Relaxed structures: CuNi

Films of CuNi with (11-20) faces were cut to different thicknesses. Each has the bulk's composition, and bare surfaces. Indices refer to the conventional cell of the ordered crystal (R-3m). On the cubic axes of the simpler crystal in which Ni and Cu aren't told apart, (11-20) is of the type {110}. The in-plane lattice was held at the bulk's, and all atoms relaxed.

The (11-20) surface of CuNi (R-3m), 5.0 Å film, relaxed in PBEsol (GPAW):
8
Lattice="4.3204 -0.0015 0 -1.4185 4.0486 0 0 0 16.7137" pbc="T T F"
Cu 2.16 -0.001 6.527
Ni -0.709 2.024 6.63
Ni 0 0 7.712
Cu 1.451 2.024 7.686
Cu 2.16 -0.001 9.027
Ni -0.709 2.024 9.001
Ni 0 0 10.084
Cu 1.451 2.024 10.187

The (11-20) surface of CuNi (R-3m), 5.0 Å film, relaxed in LDA (CP2K):
8
Lattice="4.2804 0.001 0 -1.403 4.0045 0 0 0 16.7137" pbc="T T F"
Cu 2.14 0 6.546
Ni -0.702 2.002 6.665
Ni 0 0 7.709
Cu 1.439 2.003 7.696
Cu 2.14 0 9.018
Ni -0.702 2.002 9.005
Ni 0 0 10.049
Cu 1.439 2.003 10.168

The (11-20) surface of CuNi (R-3m), 6.2 Å film, relaxed in PBEsol (GPAW):
10
Lattice="4.3204 -0.0015 0 -1.4185 4.0486 0 0 0 17.9516" pbc="T T F"
Cu 2.16 -0.001 6.516
Ni -0.709 2.024 6.644
Ni 0 0 7.719
Cu 1.451 2.024 7.687
Cu 2.16 -0.001 8.976
Ni -0.709 2.024 8.976
Ni 0 0 10.232
Cu 1.451 2.024 10.264
Ni -0.709 2.024 11.308
Cu 2.16 -0.001 11.435

The (11-20) surface of CuNi (R-3m), 6.2 Å film, relaxed in LDA (CP2K):
10
Lattice="4.2804 0.001 0 -1.403 4.0045 0 0 0 17.9516" pbc="T T F"
Cu 2.14 0 6.541
Ni -0.702 2.002 6.675
Ni 0 0 7.731
Cu 1.439 2.003 7.701
Cu 2.14 0 8.976
Ni -0.702 2.002 8.976
Ni 0 0 10.221
Cu 1.439 2.003 10.251
Ni -0.702 2.002 11.276
Cu 2.14 0 11.41

The (11-20) surface of CuNi (R-3m), 7.4 Å film, relaxed in PBEsol (GPAW):
12
Lattice="4.3204 -0.0015 0 -1.4185 4.0486 0 0 0 19.1895" pbc="T T F"
Cu 2.16 -0.001 6.512
Ni -0.709 2.024 6.638
Ni 0 0 7.736
Cu 1.451 2.024 7.681
Cu 2.16 -0.001 8.978
Ni -0.709 2.024 8.985
Ni 0 0 10.205
Cu 1.451 2.024 10.211
Cu 2.16 -0.001 11.508
Ni -0.709 2.024 11.454
Ni 0 0 12.551
Cu 1.451 2.024 12.677

The (11-20) surface of CuNi (R-3m), 7.4 Å film, relaxed in LDA (CP2K):
12
Lattice="4.2804 0.001 0 -1.403 4.0045 0 0 0 19.1895" pbc="T T F"
Cu 2.14 0 6.546
Ni -0.702 2.002 6.682
Cu 1.439 2.003 7.703
Ni 0 0 7.753
Cu 2.14 0 8.984
Ni -0.702 2.002 8.997
Ni 0 0 10.193
Cu 1.439 2.003 10.206
Ni -0.702 2.002 11.436
Cu 2.14 0 11.487
Ni 0 0 12.508
Cu 1.439 2.003 12.643

The (11-20) surface of CuNi (R-3m), 8.7 Å film, relaxed in PBEsol (GPAW):
14
Lattice="4.3204 -0.0015 0 -1.4185 4.0486 0 0 0 20.4274" pbc="T T F"
Cu 2.16 -0.001 6.512
Ni -0.709 2.024 6.645
Ni 0 0 7.729
Cu 1.451 2.024 7.679
Cu 2.16 -0.001 8.97
Ni -0.709 2.024 8.994
Ni 0 0 10.214
Cu 1.451 2.024 10.214
Ni -0.709 2.024 11.433
Cu 2.16 -0.001 11.457
Ni 0 0 12.698
Cu 1.451 2.024 12.748
Ni -0.709 2.024 13.782
Cu 2.16 -0.001 13.916

The (11-20) surface of CuNi (R-3m), 8.7 Å film, relaxed in LDA (CP2K):
14
Lattice="4.2804 0.001 0 -1.403 4.0045 0 0 0 20.4274" pbc="T T F"
Cu 2.14 0 6.552
Ni -0.702 2.002 6.696
Cu 1.439 2.003 7.708
Ni 0 0 7.756
Cu 2.14 0 8.983
Ni -0.702 2.002 9.012
Ni 0 0 10.214
Cu 1.439 2.003 10.214
Cu 2.14 0 11.444
Ni -0.702 2.002 11.415
Ni 0 0 12.672
Cu 1.439 2.003 12.72
Ni -0.702 2.002 13.732
Cu 2.14 0 13.875
